Relaxed structures: In2Ge2O7

In In2Ge2O7, one In atom in 6 was replaced by P, Nb or Ru. All runs used one cell of 33 atoms, in which the atoms and the lattice relaxed.

P substituting for In in In2Ge2O7 (C2/m), 1 in 6, relaxed in r2SCAN:
33
Lattice="-5.7203 0.0085 -4.7794 -4.4114 -4.412 4.6925 -4.4456 4.4697 4.7162" pbc="T T T"
Ge -4.758 0.034 -2.776
Ge -7.903 0.176 -1.937
O -6.19 0.516 -1.91
O -3.601 -0.009 -1.438
O -8.568 1.606 -1.287
O -8.146 -1.36 -1.068
In -6.773 -2.555 -0.041
O -8.721 -2.968 0.918
O -5.293 -1.423 0.926
O -5.091 1.502 1.078
O -9.259 3.054 1.064
O -2.7 -0.115 1.184
O -9.951 -0.03 1.253
Ge -5.621 0.053 1.851
O -7.362 -0.128 1.957
Ge -8.916 0.166 2.629
O -5.023 -0.115 3.47
O -11.481 -0.017 3.485
O -5.964 2.834 3.55
O -5.795 -3.036 3.57
O -9.19 1.564 3.617
O -9.264 -1.197 3.805
P -10.808 -1.229 4.508
In -4.41 -1.761 4.641
In -7.726 -2.834 4.685
In -4.535 1.683 4.66
In -7.791 2.727 4.707
O -6.38 -1.547 5.678
O -10.61 -0.023 5.707
O -6.486 1.373 5.742
Ge -6.647 -0.119 6.645
O -8.268 -0.07 7.254
Ge -9.993 -0.085 7.436

P substituting for In in In2Ge2O7 (C2/m), 1 in 6, relaxed in PBEsol:
33
Lattice="-5.6726 0.0012 -4.8218 -4.3598 -4.4271 4.7096 -4.3851 4.4804 4.7369" pbc="T T T"
Ge -4.668 0.001 -2.827
Ge -7.832 0.138 -1.971
O -6.089 0.353 -1.872
O -3.473 -0.016 -1.493
O -8.408 1.608 -1.299
O -8.103 -1.408 -1.11
In -6.711 -2.562 -0.06
O -8.649 -2.962 0.925
O -5.228 -1.441 0.927
O -5.09 1.518 1.041
O -9.002 3.043 0.991
O -2.681 -0.099 1.176
O -9.892 -0.028 1.249
Ge -5.56 0.051 1.847
O -7.305 -0.175 1.924
Ge -8.846 0.149 2.639
O -4.938 -0.084 3.472
O -11.371 -0.019 3.495
O -5.751 -2.999 3.584
O -9.096 1.583 3.604
O -5.873 2.825 3.574
O -9.172 -1.228 3.808
P -10.735 -1.253 4.531
In -7.659 -2.83 4.69
In -4.375 -1.756 4.664
In -4.44 1.702 4.684
In -7.693 2.724 4.726
O -6.323 -1.548 5.706
O -10.514 -0.023 5.712
O -6.389 1.409 5.775
Ge -6.569 -0.101 6.673
O -8.199 -0.039 7.286
Ge -9.947 -0.068 7.475

P substituting for In in In2Ge2O7 (C2/m), 1 in 6, relaxed in r2SCAN+D3(BJ):
33
Lattice="-5.7113 0.0035 -4.7807 -4.3955 -4.384 4.6784 -4.4258 4.4427 4.7067" pbc="T T T"
Ge -4.742 0.026 -2.774
Ge -7.884 0.178 -1.952
O -6.17 0.51 -1.905
O -3.583 -0.015 -1.443
O -8.548 1.608 -1.308
O -8.129 -1.356 -1.086
In -6.753 -2.539 -0.054
O -8.693 -2.951 0.906
O -5.275 -1.414 0.921
O -5.076 1.508 1.075
O -9.218 3.02 1.059
O -2.682 -0.108 1.171
O -9.926 -0.039 1.236
Ge -5.605 0.06 1.844
O -7.343 -0.126 1.932
Ge -8.894 0.16 2.61
O -5.784 -3.005 3.543
O -5.01 -0.111 3.46
O -11.445 -0.027 3.47
O -5.947 2.803 3.536
O -9.165 1.555 3.601
O -9.231 -1.203 3.783
P -10.777 -1.242 4.492
In -4.394 -1.758 4.624
In -7.703 -2.806 4.657
In -4.517 1.675 4.652
In -7.763 2.702 4.701
O -6.356 -1.543 5.666
O -10.574 -0.032 5.683
O -6.459 1.368 5.74
Ge -6.623 -0.124 6.64
O -8.242 -0.056 7.247
Ge -9.969 -0.087 7.411

P substituting for In in In2Ge2O7 (C2/m), 1 in 6, relaxed in HSE06:
33
Lattice="-5.7007 0.0197 -4.7662 -4.4061 -4.4419 4.7015 -4.4498 4.4999 4.716" pbc="T T T"
Ge -4.745 0.05 -2.775
Ge -7.884 0.173 -1.908
O -6.181 0.528 -1.925
O -3.594 0.004 -1.432
O -8.548 1.598 -1.259
O -8.115 -1.356 -1.033
In -6.759 -2.574 -0.025
O -8.708 -2.984 0.924
O -5.294 -1.43 0.93
O -5.085 1.482 1.069
O -9.273 3.102 1.072
O -2.716 -0.133 1.206
O -9.935 -0.012 1.275
Ge -5.61 0.044 1.856
O -7.347 -0.113 2.005
Ge -8.905 0.179 2.655
O -5 -0.122 3.469
O -11.466 0.002 3.495
O -5.769 -3.076 3.608
O -9.176 1.583 3.631
O -5.952 2.876 3.564
O -9.265 -1.171 3.83
P -10.795 -1.198 4.519
In -7.705 -2.879 4.727
In -4.406 -1.76 4.653
In -4.532 1.694 4.659
In -7.785 2.755 4.704
O -6.379 -1.545 5.674
O -10.605 -0.005 5.724
O -6.487 1.376 5.723
Ge -6.638 -0.111 6.631
O -8.262 -0.079 7.224
Ge -9.977 -0.079 7.452

P substituting for In in In2Ge2O7 (C2/m), 1 in 6, relaxed in HISS:
33
Lattice="-5.6849 0.0172 -4.7362 -4.3948 -4.3927 4.671 -4.44 4.4583 4.6917" pbc="T T T"
Ge -4.737 0.058 -2.753
O -6.178 0.584 -1.964
Ge -7.861 0.194 -1.903
O -3.615 0.007 -1.409
O -8.552 1.599 -1.268
O -8.066 -1.315 -1.017
In -6.73 -2.551 -0.037
O -8.668 -2.966 0.895
O -5.291 -1.407 0.923
O -5.052 1.47 1.076
O -9.303 3.068 1.098
O -2.717 -0.132 1.201
O -9.875 -0.017 1.26
Ge -5.59 0.05 1.855
O -7.31 -0.077 2.055
Ge -8.881 0.181 2.643
O -4.966 -0.13 3.447
O -11.429 -0.008 3.465
O -5.95 2.848 3.548
O -5.748 -3.055 3.583
O -9.159 1.564 3.625
O -9.245 -1.156 3.81
P -10.764 -1.197 4.492
In -4.386 -1.747 4.625
In -4.53 1.676 4.633
In -7.681 -2.839 4.693
In -7.769 2.726 4.688
O -6.357 -1.525 5.634
O -10.58 -0.015 5.692
O -6.475 1.35 5.693
Ge -6.63 -0.12 6.602
O -8.247 -0.081 7.17
Ge -9.948 -0.081 7.401

Nb substituting for In in In2Ge2O7 (C2/m), 1 in 6, spin-polarized, relaxed in r2SCAN:
{"group": "C2", "cell": {"a": 13.337, "b": 8.688, "c": 7.477, "beta": 93.62}, "sites": [["Ge", "4c", 0.0797, 0.6646, 0.7959], ["Ge", "4c", 0.1021, 0.1783, 0.8816], ["Ge", "4c", 0.2171, 0.1705, 0.4444], ["In", "2b", 0, 0.9647, 0.5], ["In", "4c", 0.1574, 0.8429, 0.1757], ["In", "4c", 0.1983, 0.457, 0.1668], ["Nb", "2b", 0, 0.3597, 0.5], ["O", "2a", 0, 0.2365, 0], ["O", "4c", 0.0031, 0.8147, 0.272], ["O", "4c", 0.0392, 0.493, 0.6956], ["O", "4c", 0.057, 0.1667, 0.655], ["O", "4c", 0.1083, 0.6401, 0.0267], ["O", "4c", 0.1414, 0.3367, 0.3933], ["O", "4c", 0.1526, 0.9981, 0.3945], ["O", "4c", 0.1567, 0.0014, 0.948], ["O", "4c", 0.1905, 0.3257, 0.9263], ["O", "4c", 0.1973, 0.723, 0.7177], ["O", "4c", 0.2206, 0.6567, 0.3436]]}

Nb substituting for In in In2Ge2O7 (C2/m), 1 in 6, spin-polarized, relaxed in PBEsol (doubtful):
{"group": "C2", "cell": {"a": 13.321, "b": 8.724, "c": 7.519, "beta": 93.68}, "sites": [["Ge", "4c", 0.0813, 0.6673, 0.7963], ["Ge", "4c", 0.1018, 0.1796, 0.8816], ["Ge", "4c", 0.2161, 0.1677, 0.4465], ["In", "2b", 0, 0.9647, 0.5], ["In", "4c", 0.1563, 0.8416, 0.1763], ["In", "4c", 0.2001, 0.4545, 0.1648], ["Nb", "2b", 0, 0.3602, 0.5], ["O", "2a", 0, 0.2439, 0], ["O", "4c", 0.0025, 0.8159, 0.2731], ["O", "4c", 0.0404, 0.4973, 0.6819], ["O", "4c", 0.0558, 0.1713, 0.6527], ["O", "4c", 0.1073, 0.6379, 0.0269], ["O", "4c", 0.1347, 0.3302, 0.3932], ["O", "4c", 0.1524, 0.9938, 0.3988], ["O", "4c", 0.1541, 0.0006, 0.9478], ["O", "4c", 0.1906, 0.3289, 0.9203], ["O", "4c", 0.2015, 0.725, 0.7211], ["O", "4c", 0.219, 0.654, 0.3432]]}

Nb substituting for In in In2Ge2O7 (C2/m), 1 in 6, spin-polarized, relaxed in r2SCAN+D3(BJ):
{"group": "C2", "cell": {"a": 13.287, "b": 8.655, "c": 7.468, "beta": 93.54}, "sites": [["Ge", "4c", 0.0793, 0.6642, 0.7973], ["Ge", "4c", 0.1019, 0.1789, 0.8812], ["Ge", "4c", 0.2176, 0.1703, 0.4446], ["In", "2b", 0, 0.9641, 0.5], ["In", "4c", 0.1572, 0.8434, 0.1758], ["In", "4c", 0.1982, 0.4566, 0.167], ["Nb", "2b", 0, 0.3598, 0.5], ["O", "2a", 0, 0.239, 0], ["O", "4c", 0.0028, 0.8154, 0.2712], ["O", "4c", 0.0385, 0.4924, 0.6972], ["O", "4c", 0.0569, 0.1664, 0.6548], ["O", "4c", 0.1077, 0.6396, 0.0281], ["O", "4c", 0.142, 0.3373, 0.3943], ["O", "4c", 0.153, 0.9973, 0.3958], ["O", "4c", 0.1563, 0.0015, 0.9481], ["O", "4c", 0.1906, 0.3266, 0.9255], ["O", "4c", 0.1975, 0.7223, 0.7196], ["O", "4c", 0.2198, 0.6566, 0.3438]]}

Nb substituting for In in In2Ge2O7 (C2/m), 1 in 6, spin-polarized, relaxed in HSE06:
{"group": "C2", "cell": {"a": 13.388, "b": 8.691, "c": 7.45, "beta": 93.51}, "sites": [["Ge", "4c", 0.0804, 0.6646, 0.7935], ["Ge", "4c", 0.1026, 0.1778, 0.8817], ["Ge", "4c", 0.2157, 0.1717, 0.444], ["In", "2b", 0, 0.9655, 0.5], ["In", "4c", 0.1574, 0.842, 0.1753], ["In", "4c", 0.1988, 0.4587, 0.1664], ["Nb", "2b", 0, 0.36, 0.5], ["O", "2a", 0, 0.231, 0], ["O", "4c", 0.0033, 0.813, 0.2736], ["O", "4c", 0.0419, 0.492, 0.6949], ["O", "4c", 0.0581, 0.1671, 0.6542], ["O", "4c", 0.1093, 0.6404, 0.0251], ["O", "4c", 0.1411, 0.3377, 0.3903], ["O", "4c", 0.1518, 0, 0.3912], ["O", "4c", 0.1572, 0.001, 0.9475], ["O", "4c", 0.1906, 0.324, 0.9299], ["O", "4c", 0.1967, 0.7243, 0.714], ["O", "4c", 0.2228, 0.6574, 0.3429]]}

Nb substituting for In in In2Ge2O7 (C2/m), 1 in 6, spin-polarized, relaxed in HISS:
{"group": "C2", "cell": {"a": 13.309, "b": 8.637, "c": 7.409, "beta": 93.45}, "sites": [["Ge", "4c", 0.0793, 0.6647, 0.7943], ["Ge", "4c", 0.1029, 0.1773, 0.8814], ["Ge", "4c", 0.2168, 0.1717, 0.4439], ["In", "2b", 0, 0.9653, 0.5], ["In", "4c", 0.1577, 0.8432, 0.175], ["In", "4c", 0.1974, 0.4597, 0.1661], ["Nb", "2b", 0, 0.3593, 0.5], ["O", "2a", 0, 0.2269, 0], ["O", "4c", 0.0036, 0.8136, 0.2732], ["O", "4c", 0.0403, 0.4923, 0.6969], ["O", "4c", 0.0576, 0.1668, 0.6551], ["O", "4c", 0.1091, 0.6413, 0.0252], ["O", "4c", 0.1423, 0.3375, 0.391], ["O", "4c", 0.1522, 0.001, 0.3912], ["O", "4c", 0.1583, 0.0014, 0.9468], ["O", "4c", 0.1902, 0.3237, 0.9307], ["O", "4c", 0.1954, 0.7219, 0.7135], ["O", "4c", 0.223, 0.6582, 0.3425]]}

Ru substituting for In in In2Ge2O7 (C2/m), 1 in 6, spin-polarized, relaxed in r2SCAN:
{"group": "C2", "cell": {"a": 12.961, "b": 8.784, "c": 7.401, "beta": 91.81}, "sites": [["Ge", "4c", 0.0627, 0.6619, 0.789], ["Ge", "4c", 0.1077, 0.1709, 0.8747], ["Ge", "4c", 0.2221, 0.1664, 0.4572], ["In", "2b", 0, 0.966, 0.5], ["In", "4c", 0.164, 0.855, 0.1639], ["In", "4c", 0.1641, 0.4671, 0.1703], ["O", "2a", 0, 0.2058, 0], ["O", "4c", 0.0004, 0.4957, 0.7172], ["O", "4c", 0.0088, 0.827, 0.2678], ["O", "4c", 0.0533, 0.1636, 0.6537], ["O", "4c", 0.1046, 0.6571, 0.0176], ["O", "4c", 0.1469, 0.3305, 0.406], ["O", "4c", 0.159, 0.9971, 0.3975], ["O", "4c", 0.1716, 0.0028, 0.9368], ["O", "4c", 0.1797, 0.7028, 0.6897], ["O", "4c", 0.1804, 0.3335, 0.9326], ["O", "4c", 0.2251, 0.6609, 0.3231], ["Ru", "2b", 0, 0.3436, 0.5]]}

Ru substituting for In in In2Ge2O7 (C2/m), 1 in 6, spin-polarized, relaxed in PBEsol:
{"group": "C2", "cell": {"a": 12.924, "b": 8.802, "c": 7.404, "beta": 91.26}, "sites": [["Ge", "4c", 0.062, 0.6597, 0.7909], ["Ge", "4c", 0.1085, 0.1721, 0.8728], ["Ge", "4c", 0.2212, 0.1663, 0.4571], ["In", "2b", 0, 0.9653, 0.5], ["In", "4c", 0.163, 0.8551, 0.1635], ["In", "4c", 0.1655, 0.4661, 0.1712], ["O", "2a", 0, 0.2108, 0], ["O", "4c", 0.0014, 0.4921, 0.7143], ["O", "4c", 0.0079, 0.8274, 0.2673], ["O", "4c", 0.0529, 0.166, 0.6506], ["O", "4c", 0.1022, 0.6552, 0.0222], ["O", "4c", 0.1461, 0.3331, 0.4093], ["O", "4c", 0.1586, 0.9952, 0.3989], ["O", "4c", 0.1709, 0.0018, 0.935], ["O", "4c", 0.1812, 0.3358, 0.9311], ["O", "4c", 0.1827, 0.7033, 0.698], ["O", "4c", 0.226, 0.6612, 0.3223], ["Ru", "2b", 0, 0.3432, 0.5]]}

Ru substituting for In in In2Ge2O7 (C2/m), 1 in 6, spin-polarized, relaxed in r2SCAN+D3(BJ):
{"group": "C2", "cell": {"a": 12.92, "b": 8.749, "c": 7.395, "beta": 91.79}, "sites": [["Ge", "4c", 0.0628, 0.6617, 0.79], ["Ge", "4c", 0.1076, 0.1712, 0.8742], ["Ge", "4c", 0.2224, 0.1662, 0.4574], ["In", "2b", 0, 0.9654, 0.5], ["In", "4c", 0.1638, 0.8554, 0.1641], ["In", "4c", 0.1643, 0.4663, 0.1703], ["O", "2a", 0, 0.2077, 0], ["O", "4c", 0.0006, 0.4952, 0.7174], ["O", "4c", 0.0083, 0.8278, 0.267], ["O", "4c", 0.053, 0.1634, 0.6538], ["O", "4c", 0.1043, 0.6569, 0.0186], ["O", "4c", 0.1471, 0.3309, 0.4068], ["O", "4c", 0.1592, 0.9961, 0.3987], ["O", "4c", 0.1714, 0.0026, 0.9365], ["O", "4c", 0.1805, 0.3344, 0.9314], ["O", "4c", 0.1805, 0.7026, 0.6921], ["O", "4c", 0.2245, 0.6608, 0.3233], ["Ru", "2b", 0, 0.3437, 0.5]]}

Ru substituting for In in In2Ge2O7 (C2/m), 1 in 6, spin-polarized, relaxed in HSE06:
{"group": "C2", "cell": {"a": 12.968, "b": 8.808, "c": 7.368, "beta": 91.53}, "sites": [["Ge", "4c", 0.0621, 0.6625, 0.7877], ["Ge", "4c", 0.1087, 0.1699, 0.8746], ["Ge", "4c", 0.221, 0.1672, 0.4572], ["In", "2b", 0, 0.9675, 0.5], ["In", "4c", 0.1637, 0.4693, 0.1706], ["In", "4c", 0.1645, 0.8548, 0.1632], ["O", "2a", 0, 0.1967, 0], ["O", "4c", 0, 0.497, 0.7158], ["O", "4c", 0.0097, 0.8262, 0.2698], ["O", "4c", 0.0544, 0.1644, 0.653], ["O", "4c", 0.1044, 0.6579, 0.0166], ["O", "4c", 0.1462, 0.3301, 0.4038], ["O", "4c", 0.1585, 0.9988, 0.3953], ["O", "4c", 0.1727, 0.0027, 0.9367], ["O", "4c", 0.1783, 0.7015, 0.6855], ["O", "4c", 0.18, 0.3321, 0.936], ["O", "4c", 0.2269, 0.6619, 0.3219], ["Ru", "2b", 0, 0.3431, 0.5]]}

Ru substituting for In in In2Ge2O7 (C2/m), 1 in 6, spin-polarized, relaxed in HISS:
{"group": "C2", "cell": {"a": 12.914, "b": 8.748, "c": 7.329, "beta": 91.58}, "sites": [["Ge", "4c", 0.0617, 0.6642, 0.7881], ["Ge", "4c", 0.109, 0.1677, 0.8741], ["Ge", "4c", 0.2214, 0.1684, 0.457], ["In", "2b", 0, 0.9682, 0.5], ["In", "4c", 0.1634, 0.4709, 0.1707], ["In", "4c", 0.1655, 0.856, 0.1629], ["O", "2a", 0, 0.1782, 0], ["O", "4c", 0.0003, 0.4989, 0.283], ["O", "4c", 0.0103, 0.8271, 0.2701], ["O", "4c", 0.0549, 0.1644, 0.6533], ["O", "4c", 0.1049, 0.6598, 0.0158], ["O", "4c", 0.1465, 0.3303, 0.4026], ["O", "4c", 0.159, 0.0004, 0.3942], ["O", "4c", 0.1752, 0.002, 0.9352], ["O", "4c", 0.1766, 0.7002, 0.6823], ["O", "4c", 0.1779, 0.3308, 0.9378], ["O", "4c", 0.2271, 0.6637, 0.3221], ["Ru", "2b", 0, 0.344, 0.5]]}
